Relaxed structures: LaAlO3

The crystal structure of LaAlO3 was changed from I4/mcm to R-3c, Imma or Pm-3m. The composition was held, and the atoms and the lattice relaxed within each structure's symmetry.

LaAlO3 (Imma), relaxed in PBE (VASP):
{"group": "Imma", "cell": {"a": 5.396, "b": 7.622, "c": 5.419}, "sites": [["Al", "4b", 0, 0, 0.5], ["La", "4e", 0, 0.25, 0.9982], ["O", "4e", 0, 0.25, 0.4526], ["O", "8g", 0.25, 0.0245, 0.75]]}
